Relaxed structures: Ge5SnS5Te

Biaxial strain was applied to Ge5SnS5Te in the (0001) plane. Positive strain is tensile. Indices refer to the conventional cell of the ordered crystal (P3m1). The atoms and the rest of the lattice relaxed, so that the only stress is the imposed one.

Ge5SnS5Te (P3m1), relaxed in rVV10 (our DFT code) (doubtful):
{"group": "P3m1", "cell": {"a": 3.842, "c": 23.467}, "sites": [["Ge", "1a", 0, 0, 0.0254], ["Ge", "1a", 0, 0, 0.1849], ["Ge", "1a", 0, 0, 0.3445], ["Ge", "1a", 0, 0, 0.7069], ["Ge", "1a", 0, 0, 0.8658], ["S", "1b", "1/3", "2/3", 0.2397], ["S", "1b", "1/3", "2/3", 0.9205], ["S", "1c", "2/3", "1/3", 0.0801], ["S", "1c", "2/3", "1/3", 0.3991], ["S", "1c", "2/3", "1/3", 0.7613], ["Sn", "1a", 0, 0, 0.5156], ["Te", "1b", "1/3", "2/3", 0.5978]]}

Ge5SnS5Te (P3m1), relaxed in LDA (GPAW):
{"group": "P3m1", "cell": {"a": 3.647, "c": 22.433}, "sites": [["Ge", "1a", 0, 0, 0.0216], ["Ge", "1a", 0, 0, 0.1814], ["Ge", "1a", 0, 0, 0.3408], ["Ge", "1a", 0, 0, 0.7046], ["Ge", "1a", 0, 0, 0.8623], ["S", "1b", "1/3", "2/3", 0.2405], ["S", "1b", "1/3", "2/3", 0.9218], ["S", "1c", "2/3", "1/3", 0.0809], ["S", "1c", "2/3", "1/3", 0.3994], ["S", "1c", "2/3", "1/3", 0.7643], ["Sn", "1a", 0, 0, 0.517], ["Te", "1b", "1/3", "2/3", 0.6069]]}

Ge5SnS5Te (P3m1), relaxed in r2SCAN+rVV10 (our DFT code) (doubtful: it relaxed to a cell whose proportions differ from the given one's by over 8%):
{"group": "P3m1", "cell": {"a": 3.611, "c": 25.719}, "sites": [["Ge", "1a", 0, 0, 0.0263], ["Ge", "1a", 0, 0, 0.1864], ["Ge", "1a", 0, 0, 0.3465], ["Ge", "1a", 0, 0, 0.7076], ["Ge", "1a", 0, 0, 0.8666], ["S", "1b", "1/3", "2/3", 0.2373], ["S", "1b", "1/3", "2/3", 0.9174], ["S", "1c", "2/3", "1/3", 0.0771], ["S", "1c", "2/3", "1/3", 0.3973], ["S", "1c", "2/3", "1/3", 0.758], ["Sn", "1a", 0, 0, 0.521], ["Te", "1b", "1/3", "2/3", 0.6001]]}

Ge5SnS5Te (P3m1), -1.2% biaxial strain in the (0001) plane, relaxed in rVV10 (our DFT code) (doubtful):
{"group": "P3m1", "cell": {"a": 3.795, "c": 23.881}, "sites": [["Ge", "1a", 0, 0, 0.0261], ["Ge", "1a", 0, 0, 0.1853], ["Ge", "1a", 0, 0, 0.3441], ["Ge", "1a", 0, 0, 0.7074], ["Ge", "1a", 0, 0, 0.8666], ["S", "1b", "1/3", "2/3", 0.2399], ["S", "1b", "1/3", "2/3", 0.921], ["S", "1c", "2/3", "1/3", 0.0806], ["S", "1c", "2/3", "1/3", 0.3985], ["S", "1c", "2/3", "1/3", 0.7612], ["Sn", "1a", 0, 0, 0.5143], ["Te", "1b", "1/3", "2/3", 0.5967]]}

Ge5SnS5Te (P3m1), -1.2% biaxial strain in the (0001) plane, relaxed in LDA (GPAW):
{"group": "P3m1", "cell": {"a": 3.602, "c": 22.889}, "sites": [["Ge", "1a", 0, 0, 0.0223], ["Ge", "1a", 0, 0, 0.1818], ["Ge", "1a", 0, 0, 0.3403], ["Ge", "1a", 0, 0, 0.7062], ["Ge", "1a", 0, 0, 0.8635], ["S", "1b", "1/3", "2/3", 0.2403], ["S", "1b", "1/3", "2/3", 0.9221], ["S", "1c", "2/3", "1/3", 0.0809], ["S", "1c", "2/3", "1/3", 0.3983], ["S", "1c", "2/3", "1/3", 0.7645], ["Sn", "1a", 0, 0, 0.5152], ["Te", "1b", "1/3", "2/3", 0.6061]]}

Ge5SnS5Te (P3m1), -1.2% biaxial strain in the (0001) plane, relaxed in r2SCAN+rVV10 (our DFT code) (doubtful: it relaxed to a cell whose proportions differ from the given one's by over 8%):
{"group": "P3m1", "cell": {"a": 3.632, "c": 25.442}, "sites": [["Ge", "1a", 0, 0, 0.0262], ["Ge", "1a", 0, 0, 0.1862], ["Ge", "1a", 0, 0, 0.3461], ["Ge", "1a", 0, 0, 0.7076], ["Ge", "1a", 0, 0, 0.8665], ["S", "1b", "1/3", "2/3", 0.2374], ["S", "1b", "1/3", "2/3", 0.9176], ["S", "1c", "2/3", "1/3", 0.0773], ["S", "1c", "2/3", "1/3", 0.3972], ["S", "1c", "2/3", "1/3", 0.7582], ["Sn", "1a", 0, 0, 0.5207], ["Te", "1b", "1/3", "2/3", 0.6006]]}

Ge5SnS5Te (P3m1), -2.4% biaxial strain in the (0001) plane, relaxed in rVV10 (our DFT code):
{"group": "P3m1", "cell": {"a": 3.749, "c": 24.295}, "sites": [["Ge", "1a", 0, 0, 0.0262], ["Ge", "1a", 0, 0, 0.1856], ["Ge", "1a", 0, 0, 0.3446], ["Ge", "1a", 0, 0, 0.7072], ["Ge", "1a", 0, 0, 0.8665], ["S", "1b", "1/3", "2/3", 0.2398], ["S", "1b", "1/3", "2/3", 0.9206], ["S", "1c", "2/3", "1/3", 0.0804], ["S", "1c", "2/3", "1/3", 0.3987], ["S", "1c", "2/3", "1/3", 0.7607], ["Sn", "1a", 0, 0, 0.515], ["Te", "1b", "1/3", "2/3", 0.5963]]}

Ge5SnS5Te (P3m1), -2.4% biaxial strain in the (0001) plane, relaxed in LDA (GPAW):
{"group": "P3m1", "cell": {"a": 3.559, "c": 23.306}, "sites": [["Ge", "1a", 0, 0, 0.0223], ["Ge", "1a", 0, 0, 0.1821], ["Ge", "1a", 0, 0, 0.3409], ["Ge", "1a", 0, 0, 0.7065], ["Ge", "1a", 0, 0, 0.8634], ["S", "1b", "1/3", "2/3", 0.24], ["S", "1b", "1/3", "2/3", 0.9215], ["S", "1c", "2/3", "1/3", 0.0803], ["S", "1c", "2/3", "1/3", 0.3984], ["S", "1c", "2/3", "1/3", 0.7641], ["Sn", "1a", 0, 0, 0.5158], ["Te", "1b", "1/3", "2/3", 0.6063]]}

Ge5SnS5Te (P3m1), -2.4% biaxial strain in the (0001) plane, relaxed in r2SCAN+rVV10 (our DFT code) (doubtful: it relaxed to a cell whose proportions differ from the given one's by over 8%):
{"group": "P3m1", "cell": {"a": 3.588, "c": 26.026}, "sites": [["Ge", "1a", 0, 0, 0.0264], ["Ge", "1a", 0, 0, 0.1867], ["Ge", "1a", 0, 0, 0.347], ["Ge", "1a", 0, 0, 0.7076], ["Ge", "1a", 0, 0, 0.8666], ["S", "1b", "1/3", "2/3", 0.2372], ["S", "1b", "1/3", "2/3", 0.9171], ["S", "1c", "2/3", "1/3", 0.0769], ["S", "1c", "2/3", "1/3", 0.3975], ["S", "1c", "2/3", "1/3", 0.7577], ["Sn", "1a", 0, 0, 0.5212], ["Te", "1b", "1/3", "2/3", 0.5995]]}

Ge5SnS5Te (P3m1), -3.6% biaxial strain in the (0001) plane, relaxed in rVV10 (our DFT code):
{"group": "P3m1", "cell": {"a": 3.703, "c": 24.78}, "sites": [["Ge", "1a", 0, 0, 0.0262], ["Ge", "1a", 0, 0, 0.185], ["Ge", "1a", 0, 0, 0.3434], ["Ge", "1a", 0, 0, 0.7085], ["Ge", "1a", 0, 0, 0.8672], ["S", "1b", "1/3", "2/3", 0.2388], ["S", "1b", "1/3", "2/3", 0.9209], ["S", "1c", "2/3", "1/3", 0.0799], ["S", "1c", "2/3", "1/3", 0.3971], ["S", "1c", "2/3", "1/3", 0.7618], ["Sn", "1a", 0, 0, 0.5142], ["Te", "1b", "1/3", "2/3", 0.5985]]}

Ge5SnS5Te (P3m1), -3.6% biaxial strain in the (0001) plane, relaxed in LDA (GPAW):
{"group": "P3m1", "cell": {"a": 3.515, "c": 23.661}, "sites": [["Ge", "1a", 0, 0, 0.022], ["Ge", "1a", 0, 0, 0.1821], ["Ge", "1a", 0, 0, 0.3415], ["Ge", "1a", 0, 0, 0.7062], ["Ge", "1a", 0, 0, 0.863], ["S", "1b", "1/3", "2/3", 0.2396], ["S", "1b", "1/3", "2/3", 0.9208], ["S", "1c", "2/3", "1/3", 0.0796], ["S", "1c", "2/3", "1/3", 0.3986], ["S", "1c", "2/3", "1/3", 0.7636], ["Sn", "1a", 0, 0, 0.5173], ["Te", "1b", "1/3", "2/3", 0.6072]]}

Ge5SnS5Te (P3m1), -3.6% biaxial strain in the (0001) plane, relaxed in r2SCAN+rVV10 (our DFT code) (doubtful: it relaxed to a cell whose proportions differ from the given one's by over 8%):
{"group": "P3m1", "cell": {"a": 3.544, "c": 26.869}, "sites": [["Ge", "1a", 0, 0, 0.0277], ["Ge", "1a", 0, 0, 0.1881], ["Ge", "1a", 0, 0, 0.3482], ["Ge", "1a", 0, 0, 0.7074], ["Ge", "1a", 0, 0, 0.8674], ["S", "1b", "1/3", "2/3", 0.2375], ["S", "1b", "1/3", "2/3", 0.9167], ["S", "1c", "2/3", "1/3", 0.0771], ["S", "1c", "2/3", "1/3", 0.3977], ["S", "1c", "2/3", "1/3", 0.7565], ["Sn", "1a", 0, 0, 0.5206], ["Te", "1b", "1/3", "2/3", 0.5965]]}

Ge5SnS5Te (P3m1), -3.6% biaxial strain in the (0001) plane, other dimensions held, relaxed in rVV10 (our DFT code) (doubtful):
{"group": "P3m1", "cell": {"a": 3.703, "c": 23.476}, "sites": [["Ge", "1a", 0, 0, 0.0242], ["Ge", "1a", 0, 0, 0.183], ["Ge", "1a", 0, 0, 0.3412], ["Ge", "1a", 0, 0, 0.7074], ["Ge", "1a", 0, 0, 0.8656], ["S", "1b", "1/3", "2/3", 0.2402], ["S", "1b", "1/3", "2/3", 0.9227], ["S", "1c", "2/3", "1/3", 0.0814], ["S", "1c", "2/3", "1/3", 0.3982], ["S", "1c", "2/3", "1/3", 0.7643], ["Sn", "1a", 0, 0, 0.5121], ["Te", "1b", "1/3", "2/3", 0.6013]]}

Ge5SnS5Te (P3m1), -3.6% biaxial strain in the (0001) plane, other dimensions held, relaxed in LDA (GPAW):
{"group": "P3m1", "cell": {"a": 3.515, "c": 22.44}, "sites": [["Ge", "1a", 0, 0, 0.0202], ["Ge", "1a", 0, 0, 0.1795], ["Ge", "1a", 0, 0, 0.3388], ["Ge", "1a", 0, 0, 0.7055], ["Ge", "1a", 0, 0, 0.8622], ["S", "1b", "1/3", "2/3", 0.241], ["S", "1b", "1/3", "2/3", 0.9247], ["S", "1c", "2/3", "1/3", 0.0822], ["S", "1c", "2/3", "1/3", 0.4], ["S", "1c", "2/3", "1/3", 0.7678], ["Sn", "1a", 0, 0, 0.511], ["Te", "1b", "1/3", "2/3", 0.6086]]}

Ge5SnS5Te (P3m1), -3.6% biaxial strain in the (0001) plane, other dimensions held, relaxed in r2SCAN+rVV10 (our DFT code) (doubtful: it relaxed to a cell whose proportions differ from the given one's by over 8%):
{"group": "P3m1", "cell": {"a": 3.544, "c": 24.956}, "sites": [["Ge", "1a", 0, 0, 0.0233], ["Ge", "1a", 0, 0, 0.1855], ["Ge", "1a", 0, 0, 0.3474], ["Ge", "1a", 0, 0, 0.705], ["Ge", "1a", 0, 0, 0.8624], ["S", "1b", "1/3", "2/3", 0.2387], ["S", "1b", "1/3", "2/3", 0.9157], ["S", "1c", "2/3", "1/3", 0.0765], ["S", "1c", "2/3", "1/3", 0.4007], ["S", "1c", "2/3", "1/3", 0.7578], ["Sn", "1a", 0, 0, 0.5221], ["Te", "1b", "1/3", "2/3", 0.6065]]}
